Hexagonal Co4AlSi from first principles

Co4AlSi was derived from Ni4InSi (P-6m2; itself made from Ni2In by substitution) by replacing In by Al, then replacing Ni by Co.

GPAW relaxed the cell in PBE, with GPAW's PBE PAW data sets, plane waves to 650 eV, Gaussian smearing of 0.1 eV. A copy was also relaxed with the machine-learned potential SevenNet-0 and PBEsol (VASP).

Computing times, on virtual CPUs of a shared server
Method | k-points | One run
PBE (GPAW) | 10×10×7 | 2.6 min on 4 CPUs
PBEsol (VASP) | 10×10×7 | not given
SevenNet-0 | n/a | under 1 s on 1 CPU
One run is the wall time to compute the 6-atom cell from scratch, at fixed geometry with those k-points, plus any analysis of its bands, orbitals and charges, which differs between methods.

A machine-learned potential finds that this structure, once disturbed, distorts and gains at least 88 meV per atom. Bulk Co4AlSi was computed with parallel spins. At its relaxed geometry under PBE, the lower of two antiparallel starts ends within 15 meV per magnetic atom, so the true order is left open.

data_Co4AlSi
_symmetry_space_group_name_H-M 'P-6m2'
_symmetry_Int_Tables_number 187
_cell_length_a 3.976
_cell_length_b 3.976
_cell_length_c 4.898
_cell_angle_alpha 90
_cell_angle_beta 90
_cell_angle_gamma 120
loop_
_atom_site_label
_atom_site_fract_x
_atom_site_fract_y
_atom_site_fract_z
Si1 0.3333 0.6667 0.5
Co1 0 0 0.2524
Co2 0.6667 0.3333 0.5
Co3 0.3333 0.6667 0
Al1 0.6667 0.3333 0

Method | Formation energy (eV/atom) | Spin moment per atom (μB) | Volume per atom (Å³) | Bulk modulus (GPa)
PBE | −0.244 | 0.36 | 11.18 | n/a
SevenNet-0 | −0.362 | n/a | 11.04 | 189
PBEsol | n/a | 0.00 | n/a | n/a

It has no band gap in PBE, and the states at the Fermi level are mainly Co d.

At 0 K, SevenNet-0 finds it unstable, with imaginary vibration at the zone centre (down to 158i cm⁻¹).